La2Sc8AlInN12 (C2/m)

This crystal was built from YSc4InN6 (C2/m; itself made from ScN by substitution) by replacing Y by La, then replacing 50% of the In by Al in an ordered pattern.

How was it computed?
Structure relaxed by r2SCAN in the program VASP. Also run on that structure: the hybrid HSE06 (VASP).

Computing times, on virtual CPUs of a shared AMD EPYC server
Method | k-points | One run
r2SCAN (VASP) | 4×3×3 | 3.9 min on 8 CPUs
mBJ (VASP) | 4×3×3 | 21 min on 2 CPUs
HSE06 (VASP) | 2×2×2 | 6.8 min on 16 CPUs
One run is the wall time to compute the 24-atom cell from scratch, at fixed geometry with those k-points, plus any analysis of its bands, orbitals and charges, which differs between methods.

A machine-learned potential finds that this structure, once disturbed, distorts and gains at least 11 meV per atom.

Where are the atoms?
{"space_group": "C2/m (No. 12)", "abc_angstrom": [10.867, 10.068, 5.628], "angles": [90, 101.47, 90], "sites": [["N", "8j", 0.1248, 0.316, 0.3771], ["N", "8j", 0.3783, 0.3212, 0.1207], ["N", "4i", 0.3771, 0, 0.1381], ["N", "4i", 0.1093, 0, 0.3231], ["Sc", "4h", 0, 0.1738, 0.5], ["Sc", "4g", 0, 0.3259, 0], ["Sc", "8j", 0.2463, 0.1679, 0.2428], ["La", "4i", 0.246, 0, 0.7393], ["Al", "2a", 0, 0, 0], ["In", "2d", 0, 0.5, 0.5]]}

What is known of its stability?
At 0 K, the machine-learned potential MACE-MPA-0 finds it unstable, with imaginary vibration at the zone centre (down to 232i cm⁻¹).

What does the calculation predict?
Method | Band gap (eV) | Formation energy (eV/atom) | Volume per atom (Å³) | Harmonic-mean electron mass (m_e)
r2SCAN | 0.99 | −1.699 | 12.57 | 0.409
HSE06 | 1.58 | n/a | n/a | n/a

In r2SCAN the gap is indirect; the valence edge is mainly N p; the conduction edge is mainly Sc d and La d. mBJ in the program VASP disagrees on the harmonic-mean electron mass, giving 0.530 m_e. Local-orbital rev-vdW-DF2 in the program CP2K disagrees on the band gap, giving 0.54 eV. r2SCAN in the program GPAW has no result, as it didn't converge within the allowed steps. PBEsol in the program GPAW has no result, as it didn't converge within the allowed steps.